Relaxed structures: YLuCl6

Biaxial strain was applied to a sheet of YLuCl6 in its plane. Positive strain is tensile. Only the atoms relaxed in the strained cells.

A sheet of YLuCl6, relaxed in PBEsol:
8
Lattice="6.7654 -0.0108 0 -3.3733 5.8644 0 0 0 15.9806" pbc="T T F"
Cl 2.914 0.741 6.516
Cl -0.805 2.965 6.516
Cl 2.98 5.074 6.516
Y 5.076 0.968 7.99
Lu -1.684 4.885 7.99
Cl 0.471 0.745 9.464
Cl 4.198 2.957 9.464
Cl 0.419 5.078 9.464

A sheet of YLuCl6, +0.75% biaxial strain in its plane, relaxed in PBEsol:
8
Lattice="6.8166 -0.0109 0 -3.3989 5.9088 0 0 0 15.9806" pbc="T T F"
Cl 2.949 0.725 6.518
Cl -0.837 2.987 6.518
Cl 3.015 5.134 6.518
Y 5.114 0.976 7.99
Lu -1.696 4.922 7.99
Cl 0.462 0.729 9.462
Cl 4.255 2.979 9.462
Cl 0.41 5.139 9.462

A sheet of YLuCl6, +1.5% biaxial strain in its plane, relaxed in PBEsol:
8
Lattice="6.8673 -0.011 0 -3.4242 5.9528 0 0 0 15.9806" pbc="T T F"
Cl 2.983 0.71 6.52
Cl -0.867 3.009 6.52
Cl 3.049 5.193 6.52
Y 5.152 0.983 7.99
Lu -1.709 4.959 7.99
Cl 0.453 0.714 9.46
Cl 4.31 3.001 9.46
Cl 0.401 5.198 9.46

A sheet of YLuCl6, +3% biaxial strain in its plane, relaxed in PBEsol:
8
Lattice="6.9688 -0.0111 0 -3.4748 6.0407 0 0 0 15.9806" pbc="T T F"
Cl 3.051 0.678 6.524
Cl -0.929 3.053 6.524
Cl 3.118 5.313 6.524
Y 5.228 0.998 7.99
Lu -1.734 5.032 7.99
Cl 0.435 0.682 9.457
Cl 4.423 3.045 9.457
Cl 0.383 5.317 9.457
